Monoclinic Al2GaSe2S from first principles

Al2GaSe2S was built from In2GaSe2S (Cm; itself made from InSe by substitution) by replacing In by Al.

Structure relaxed by PBE+D3(BJ) in the program VASP. Also run on that structure: the hybrid HSE06@PBE (GPAW). Relaxed separately: the machine-learned potential PET-OMat-S+D3(BJ).

Computing times, on virtual CPUs of a shared server
Method | k-points | One run
PBE+D3(BJ) (VASP) | 6×3×6 | not given
HSE06@PBE (GPAW) | 4×2×4 | 9.6 min on 2 CPUs
PET-OMat-S+D3(BJ) | n/a | under 1 s on 1 CPU
One run is the wall time to compute the 12-atom cell from scratch, at fixed geometry with those k-points, plus any analysis of its bands, orbitals and charges, which differs between methods.

The formation energy's elemental references include the S8 molecule.

data_Al2GaSe2S
_symmetry_space_group_name_H-M 'Cm'
_symmetry_Int_Tables_number 8
_cell_length_a 19.114
_cell_length_b 3.687
_cell_length_c 9.06
_cell_angle_alpha 90
_cell_angle_beta 118.11
_cell_angle_gamma 90
loop_
_atom_site_label
_atom_site_fract_x
_atom_site_fract_y
_atom_site_fract_z
S1 0.5496 0 0.4626
S2 0.2108 0 0.4575
Ga1 0.7368 0 0.3254
Ga2 0.6702 0 0.019
Se1 0.4129 0 0.8583
Se2 0.0804 0 0.8665
Se3 0.7477 0 0.8659
Se4 0.8845 0 0.4759
Al1 0.0733 0 0.3333
Al2 0.0006 0 0.012
Al3 0.4114 0 0.3314
Al4 0.3373 0 0.0115

At 0 K, PET-OMat-S+D3(BJ) finds no imaginary vibration in a supercell of 48 atoms.

Band gap (eV): PBE+D3(BJ) gives 1.22, HSE06@PBE gives 1.89
Formation energy (eV/atom): PBE+D3(BJ) gives −0.691, PET-OMat-S+D3(BJ) gives −0.688
Volume per atom (Å³): PBE+D3(BJ) gives 23.47, PET-OMat-S+D3(BJ) gives 23.48
Bulk modulus (GPa): PET-OMat-S+D3(BJ) gives 32
Harmonic-mean hole mass (m_e): PBE+D3(BJ) gives 0.41

In PBE+D3(BJ) the gap is indirect; the valence edge is mainly Se p and S p.